Relaxed structures: Hf4TiC5

Biaxial strain was applied to Hf4TiC5 in the (100) plane. Positive strain is tensile. Indices refer to the conventional cell of the ordered crystal (Immm). On the cubic axes of the simpler crystal in which Ti and Hf aren't told apart, (100) is of the type {110}. The atoms and the rest of the lattice relaxed, so that the only stress is the imposed one.

Hf4TiC5 (Immm), relaxed in PBEsol (Quantum ESPRESSO):
{"group": "Immm", "cell": {"a": 3.222, "b": 4.558, "c": 16.09}, "sites": [["C", "2b", 0, 0.5, 0.5], ["C", "4j", 0, 0.5, 0.0957], ["C", "4j", 0, 0.5, 0.3002], ["Hf", "4i", 0, 0, 0.0983], ["Hf", "4i", 0, 0, 0.3015], ["Ti", "2c", 0, 0, 0.5]]}

Hf4TiC5 (Immm), -1.6% biaxial strain in the (100) plane, relaxed in r2SCAN (VASP):
{"group": "Immm", "cell": {"a": 3.266, "b": 4.512, "c": 15.93}, "sites": [["C", "2b", 0, 0.5, 0.5], ["C", "4j", 0, 0.5, 0.0962], ["C", "4j", 0, 0.5, 0.3001], ["Hf", "4i", 0, 0, 0.0983], ["Hf", "4i", 0, 0, 0.3014], ["Ti", "2c", 0, 0, 0.5]]}

Hf4TiC5 (Immm), -1.6% biaxial strain in the (100) plane, relaxed in PBEsol (Quantum ESPRESSO):
{"group": "Immm", "cell": {"a": 3.249, "b": 4.485, "c": 15.832}, "sites": [["C", "2b", 0, 0.5, 0.5], ["C", "4j", 0, 0.5, 0.0957], ["C", "4j", 0, 0.5, 0.3001], ["Hf", "4i", 0, 0, 0.0983], ["Hf", "4i", 0, 0, 0.3016], ["Ti", "2c", 0, 0, 0.5]]}

Hf4TiC5 (Immm), -0.8% biaxial strain in the (100) plane, relaxed in r2SCAN (VASP):
{"group": "Immm", "cell": {"a": 3.253, "b": 4.548, "c": 16.06}, "sites": [["C", "2b", 0, 0.5, 0.5], ["C", "4j", 0, 0.5, 0.0962], ["C", "4j", 0, 0.5, 0.3001], ["Hf", "4i", 0, 0, 0.0983], ["Hf", "4i", 0, 0, 0.3014], ["Ti", "2c", 0, 0, 0.5]]}

Hf4TiC5 (Immm), -0.8% biaxial strain in the (100) plane, relaxed in PBEsol (Quantum ESPRESSO):
{"group": "Immm", "cell": {"a": 3.235, "b": 4.521, "c": 15.961}, "sites": [["C", "2b", 0, 0.5, 0.5], ["C", "4j", 0, 0.5, 0.0957], ["C", "4j", 0, 0.5, 0.3002], ["Hf", "4i", 0, 0, 0.0983], ["Hf", "4i", 0, 0, 0.3016], ["Ti", "2c", 0, 0, 0.5]]}

Hf4TiC5 (Immm), +0.8% biaxial strain in the (100) plane, relaxed in r2SCAN (VASP):
{"group": "Immm", "cell": {"a": 3.229, "b": 4.622, "c": 16.319}, "sites": [["C", "2b", 0, 0.5, 0.5], ["C", "4j", 0, 0.5, 0.0963], ["C", "4j", 0, 0.5, 0.3001], ["Hf", "4i", 0, 0, 0.0983], ["Hf", "4i", 0, 0, 0.3014], ["Ti", "2c", 0, 0, 0.5]]}

Hf4TiC5 (Immm), +0.8% biaxial strain in the (100) plane, relaxed in PBEsol (Quantum ESPRESSO):
{"group": "Immm", "cell": {"a": 3.21, "b": 4.594, "c": 16.219}, "sites": [["C", "2b", 0, 0.5, 0.5], ["C", "4j", 0, 0.5, 0.0958], ["C", "4j", 0, 0.5, 0.3002], ["Hf", "4i", 0, 0, 0.0983], ["Hf", "4i", 0, 0, 0.3015], ["Ti", "2c", 0, 0, 0.5]]}

Hf4TiC5 (Immm), +1.6% biaxial strain in the (100) plane, relaxed in r2SCAN (VASP):
{"group": "Immm", "cell": {"a": 3.218, "b": 4.658, "c": 16.448}, "sites": [["C", "2b", 0, 0.5, 0.5], ["C", "4j", 0, 0.5, 0.0963], ["C", "4j", 0, 0.5, 0.3001], ["Hf", "4i", 0, 0, 0.0983], ["Hf", "4i", 0, 0, 0.3013], ["Ti", "2c", 0, 0, 0.5]]}

Hf4TiC5 (Immm), +1.6% biaxial strain in the (100) plane, relaxed in PBEsol (Quantum ESPRESSO):
{"group": "Immm", "cell": {"a": 3.197, "b": 4.631, "c": 16.347}, "sites": [["C", "2b", 0, 0.5, 0.5], ["C", "4j", 0, 0.5, 0.0958], ["C", "4j", 0, 0.5, 0.3002], ["Hf", "4i", 0, 0, 0.0983], ["Hf", "4i", 0, 0, 0.3015], ["Ti", "2c", 0, 0, 0.5]]}

Hf4TiC5 (Immm), +1.6% biaxial strain in the (100) plane, other dimensions held, relaxed in r2SCAN (VASP):
{"group": "Immm", "cell": {"a": 3.241, "b": 4.658, "c": 16.448}, "sites": [["C", "2b", 0, 0.5, 0.5], ["C", "4j", 0, 0.5, 0.0964], ["C", "4j", 0, 0.5, 0.3002], ["Hf", "4i", 0, 0, 0.0983], ["Hf", "4i", 0, 0, 0.3013], ["Ti", "2c", 0, 0, 0.5]]}

Hf4TiC5 (Immm), +1.6% biaxial strain in the (100) plane, other dimensions held, relaxed in PBEsol (Quantum ESPRESSO):
{"group": "Immm", "cell": {"a": 3.222, "b": 4.631, "c": 16.347}, "sites": [["C", "2b", 0, 0.5, 0.5], ["C", "4j", 0, 0.5, 0.0959], ["C", "4j", 0, 0.5, 0.3002], ["Hf", "4i", 0, 0, 0.0983], ["Hf", "4i", 0, 0, 0.3015], ["Ti", "2c", 0, 0, 0.5]]}
